Relaxed structures: Pb2SeTe

One point defect at a time was put into Pb2SeTe: Te vacancy; Pb-on-Te antisite. The perfect cell has 32 atoms. Its lattice was held, and the atoms relaxed.

Pb2SeTe (Pmmn), relaxed in r2SCAN:
{"group": "Pmmn", "origin": 2, "cell": {"a": 4.482, "b": 6.394, "c": 8.978}, "sites": [["Pb", "2b", 0.25, 0.75, 0.3599], ["Pb", "2b", 0.25, 0.75, 0.8851], ["Se", "2a", 0.25, 0.25, 0.8772], ["Te", "2a", 0.25, 0.25, 0.3752]]}

Pb2SeTe (Pmmn), relaxed in PBEsol:
{"group": "Pmmn", "origin": 2, "cell": {"a": 4.423, "b": 6.309, "c": 8.857}, "sites": [["Pb", "2b", 0.25, 0.75, 0.359], ["Pb", "2b", 0.25, 0.75, 0.8843], ["Se", "2a", 0.25, 0.25, 0.8777], ["Te", "2a", 0.25, 0.25, 0.3768]]}

A neutral Te vacancy in Pb2SeTe (Pmmn), 32-atom cell, relaxed in r2SCAN:
{"group": "Fmm2", "cell": {"a": 12.787, "b": 17.929, "c": 17.955}, "sites": [["Pb", "8b", 0.25, 0.25, 0.1765], ["Pb", "8b", 0.25, 0.25, 0.4386], ["Pb", "8c", 0, 0.0983, 0.0674], ["Pb", "8c", 0, 0.1229, 0.5581], ["Pb", "8c", 0, 0.1298, 0.3225], ["Pb", "8c", 0, 0.1327, 0.8179], ["Pb", "8d", 0.2473, 0, 0.1725], ["Pb", "8d", 0.2477, 0, 0.4384], ["Se", "4a", 0, 0, 0.4427], ["Se", "4a", 0, 0, 0.9389], ["Se", "8c", 0, 0.2413, 0.4346], ["Se", "16e", 0.2497, 0.1224, 0.5635], ["Te", "4a", 0, 0, 0.6918], ["Te", "8c", 0, 0.2476, 0.1882], ["Te", "16e", 0.2493, 0.126, 0.8136]]}

A neutral Te vacancy in Pb2SeTe (Pmmn), 32-atom cell, relaxed in PBEsol:
{"group": "Fmm2", "cell": {"a": 12.618, "b": 17.693, "c": 17.715}, "sites": [["Pb", "8b", 0.25, 0.25, 0.1771], ["Pb", "8b", 0.25, 0.25, 0.4401], ["Pb", "8c", 0, 0.1015, 0.0677], ["Pb", "8c", 0, 0.1229, 0.5594], ["Pb", "8c", 0, 0.1312, 0.8196], ["Pb", "8c", 0, 0.132, 0.3253], ["Pb", "8d", 0.2444, 0, 0.174], ["Pb", "8d", 0.2481, 0, 0.4387], ["Se", "4a", 0, 0, 0.4405], ["Se", "4a", 0, 0, 0.9365], ["Se", "8c", 0, 0.2463, 0.4387], ["Se", "16e", 0.2495, 0.1233, 0.0612], ["Te", "4a", 0, 0, 0.6915], ["Te", "8c", 0, 0.2469, 0.1869], ["Te", "16e", 0.2497, 0.1256, 0.8109]]}

A neutral Pb-on-Te antisite in Pb2SeTe (Pmmn), 32-atom cell, spin-polarized, relaxed in r2SCAN:
{"group": "Fmm2", "cell": {"a": 12.787, "b": 17.929, "c": 17.955}, "sites": [["Pb", "4a", 0, 0, 0.1894], ["Pb", "8b", 0.25, 0.25, 0.1795], ["Pb", "8b", 0.25, 0.25, 0.4426], ["Pb", "8c", 0, 0.1237, 0.057], ["Pb", "8c", 0, 0.1247, 0.3204], ["Pb", "8c", 0, 0.126, 0.5563], ["Pb", "8c", 0, 0.1261, 0.8204], ["Pb", "8d", 0.2487, 0, 0.6793], ["Pb", "8d", 0.2497, 0, 0.4423], ["Se", "4a", 0, 0, 0.4398], ["Se", "4a", 0, 0, 0.9377], ["Se", "8c", 0, 0.2493, 0.9388], ["Se", "16e", 0.249, 0.1251, 0.5615], ["Te", "4a", 0, 0, 0.6866], ["Te", "8c", 0, 0.2497, 0.6877], ["Te", "16e", 0.2498, 0.1254, 0.813]]}

A neutral Pb-on-Te antisite in Pb2SeTe (Pmmn), 32-atom cell, spin-polarized, relaxed in PBEsol:
{"group": "Fmm2", "cell": {"a": 12.618, "b": 17.693, "c": 17.715}, "sites": [["Pb", "4a", 0, 0, 0.1908], ["Pb", "8b", 0.25, 0.25, 0.1788], ["Pb", "8b", 0.25, 0.25, 0.4426], ["Pb", "8c", 0, 0.1237, 0.0574], ["Pb", "8c", 0, 0.1253, 0.8202], ["Pb", "8c", 0, 0.1255, 0.5571], ["Pb", "8c", 0, 0.1258, 0.3216], ["Pb", "8d", 0.2494, 0, 0.6795], ["Pb", "8d", 0.2496, 0, 0.4418], ["Se", "4a", 0, 0, 0.4399], ["Se", "4a", 0, 0, 0.9376], ["Se", "8c", 0, 0.2488, 0.9393], ["Se", "16e", 0.2489, 0.1249, 0.5609], ["Te", "4a", 0, 0, 0.687], ["Te", "8c", 0, 0.25, 0.6882], ["Te", "16e", 0.2498, 0.1258, 0.812]]}
